Relaxed structures: SrInAl2Sb

In SrInAl2Sb, a fraction x of the In atoms was replaced by Cd. Every composition used one cell of 15 atoms with 3 of these sites, and the atoms and the lattice relaxed.

SrCdAl2Sb (P3m1), relaxed in PBEsol (Quantum ESPRESSO):
{"group": "P3m1", "cell": {"a": 4.343, "c": 8.242}, "sites": [["Al", "1b", "1/3", "2/3", 0.3784], ["Al", "1c", "2/3", "1/3", 0.5933], ["Cd", "1c", "2/3", "1/3", 0.2685], ["Sb", "1b", "1/3", "2/3", 0.7431], ["Sr", "1a", 0, 0, 0.0167]]}
